Relaxed structures: LuCu4Al8

Biaxial strain was applied to LuCu4Al8 in the (001) plane. Positive strain is tensile. Indices refer to the conventional cell of the ordered crystal (I4/mmm). The atoms and the rest of the lattice relaxed, so that the only stress is the imposed one.

LuCu4Al8 (I4/mmm), relaxed in r2SCAN (VASP):
{"group": "I4/mmm", "cell": {"a": 8.71, "c": 5.059}, "sites": [["Al", "8i", 0, 0.3478, 0], ["Al", "8j", 0, 0.2178, 0.5], ["Cu", "8f", 0.25, 0.25, 0.25], ["Lu", "2a", 0, 0, 0]]}

LuCu4Al8 (I4/mmm), relaxed in PBE (VASP):
{"group": "I4/mmm", "cell": {"a": 8.803, "c": 5.111}, "sites": [["Al", "8i", 0, 0.3475, 0], ["Al", "8j", 0, 0.2175, 0.5], ["Cu", "8f", 0.25, 0.25, 0.25], ["Lu", "2a", 0, 0, 0]]}

LuCu4Al8 (I4/mmm), -0.5% biaxial strain in the (001) plane, relaxed in r2SCAN (VASP):
{"group": "I4/mmm", "cell": {"a": 8.667, "c": 5.072}, "sites": [["Al", "8i", 0, 0.3475, 0], ["Al", "8j", 0, 0.2179, 0.5], ["Cu", "8f", 0.25, 0.25, 0.25], ["Lu", "2a", 0, 0, 0]]}

LuCu4Al8 (I4/mmm), -0.5% biaxial strain in the (001) plane, relaxed in PBE (VASP):
{"group": "I4/mmm", "cell": {"a": 8.759, "c": 5.125}, "sites": [["Al", "8i", 0, 0.3473, 0], ["Al", "8j", 0, 0.2176, 0.5], ["Cu", "8f", 0.25, 0.25, 0.25], ["Lu", "2a", 0, 0, 0]]}

LuCu4Al8 (I4/mmm), +0.5% biaxial strain in the (001) plane, relaxed in r2SCAN (VASP):
{"group": "I4/mmm", "cell": {"a": 8.754, "c": 5.047}, "sites": [["Al", "8i", 0, 0.348, 0], ["Al", "8j", 0, 0.2178, 0.5], ["Cu", "8f", 0.25, 0.25, 0.25], ["Lu", "2a", 0, 0, 0]]}

LuCu4Al8 (I4/mmm), +0.5% biaxial strain in the (001) plane, relaxed in PBE (VASP):
{"group": "I4/mmm", "cell": {"a": 8.847, "c": 5.098}, "sites": [["Al", "8i", 0, 0.3478, 0], ["Al", "8j", 0, 0.2174, 0.5], ["Cu", "8f", 0.25, 0.25, 0.25], ["Lu", "2a", 0, 0, 0]]}

LuCu4Al8 (I4/mmm), +1% biaxial strain in the (001) plane, relaxed in r2SCAN (VASP):
{"group": "I4/mmm", "cell": {"a": 8.798, "c": 5.036}, "sites": [["Al", "8i", 0, 0.3482, 0], ["Al", "8j", 0, 0.2177, 0.5], ["Cu", "8f", 0.25, 0.25, 0.25], ["Lu", "2a", 0, 0, 0]]}

LuCu4Al8 (I4/mmm), +1% biaxial strain in the (001) plane, relaxed in PBE (VASP):
{"group": "I4/mmm", "cell": {"a": 8.891, "c": 5.086}, "sites": [["Al", "8i", 0, 0.348, 0], ["Al", "8j", 0, 0.2173, 0.5], ["Cu", "8f", 0.25, 0.25, 0.25], ["Lu", "2a", 0, 0, 0]]}

LuCu4Al8 (I4/mmm), +1% biaxial strain in the (001) plane, other dimensions held, relaxed in r2SCAN (VASP):
{"group": "I4/mmm", "cell": {"a": 8.798, "c": 5.059}, "sites": [["Al", "8i", 0, 0.3481, 0], ["Al", "8j", 0, 0.2179, 0.5], ["Cu", "8f", 0.25, 0.25, 0.25], ["Lu", "2a", 0, 0, 0]]}

LuCu4Al8 (I4/mmm), +1% biaxial strain in the (001) plane, other dimensions held, relaxed in PBE (VASP):
{"group": "I4/mmm", "cell": {"a": 8.891, "c": 5.111}, "sites": [["Al", "8i", 0, 0.3478, 0], ["Al", "8j", 0, 0.2175, 0.5], ["Cu", "8f", 0.25, 0.25, 0.25], ["Lu", "2a", 0, 0, 0]]}
